Ta6FeIr (Pm-3)

This crystal was built from V6FeIr (Pm-3) by replacing V by Ta.

How was it computed?
The geometry is from r2SCAN (500 eV cutoff) under symmetry constraints. Values from the hybrid HSE06, PBEsol and the machine-learned potential PET-OMat-S follow a separate relaxation.

Computing times, on virtual CPUs of a shared AMD EPYC server
Method | k-points | One run
r2SCAN | 9×9×9 | 63 s on 1 CPU
PBEsol | 9×9×9 | 41 s on 1 CPU
r2SCAN+rVV10 | 9×9×9 | 36 s on 1 CPU
HSE06 | 7×7×7 | 50 s on 8 CPUs
PET-OMat-S | n/a | under 1 s on 1 CPU
PBEsol+DMFT (w2dynamics) | 10×10×10 | not given
One run is the wall time to compute the 8-atom cell from scratch, at fixed geometry with those k-points, plus any analysis of its bands, orbitals and charges, which differs between methods. DMFT's k-points and times are for primitive cells, which can have fewer atoms, and one run covers its bands and all the iterations of its loop.

The properties listed below are for a state with no moment on Fe. HSE06 tends to make a metal's bands too wide and its moments too large, so a GGA is often nearer to measurement. The density of states is a broadened average over interpolated bands, and can be 20% or more from the value at the Fermi level itself.

Where are the atoms?
{"space_group": "Pm-3 (No. 200)", "abc_angstrom": [5.097, 5.097, 5.097], "angles": [90, 90, 90], "sites": [["Ta", "6f", 0, 0.5, 0.2484], ["Fe", "1a", 0, 0, 0], ["Ir", "1b", 0.5, 0.5, 0.5]]}

What is known of its stability?
At 0 K, PBEsol finds no imaginary vibration at the zone centre.

What does the calculation predict?
Property | r2SCAN | HSE06 | PBEsol | PET-OMat-S
Formation energy (eV/atom) | −0.234 | −0.151 | −0.275 | −0.261
Volume per atom (Å³) | 16.56 | 16.47 | 16.31 | 16.90
Bulk modulus (GPa) | 244 | n/a | 247 | 214
Density of states within 0.4 eV of E_F (states/eV per atom) | 0.56 | 0.39 | 0.62 | n/a
Shear modulus (GPa) | 120 | n/a | 119 | 85
Debye temperature from elasticity (K) | 348 | n/a | 347 | 296

It has no band gap in r2SCAN, and the states at the Fermi level are mainly Ta d and Fe d. It has none in HSE06 either. Dynamical mean-field theory (PBEsol+DMFT in w2dynamics; U = 6.6 eV and J = 0.82 eV on Fe d) describes the paramagnet at 600 K. Such results depend on U and J. The paramagnet is a Fermi liquid. It has a mass enhancement of 1.1 and no large unscreened d moment.